Relaxed structures: ZrO2

The crystal structure of ZrO2 was changed from Pnma to C2/m or anatase. The composition was held, and the atoms and the lattice relaxed within each structure's symmetry.

ZrO2 (Pnma), relaxed in r2SCAN (VASP):
{"group": "Pnma", "cell": {"a": 6.515, "b": 4.02, "c": 9.725}, "sites": [["O", "4c", 0.0035, 0.25, 0.4188], ["O", "4c", 0.2467, 0.25, 0.7507], ["Zr", "4c", 0.0023, 0.75, 0.3614]]}
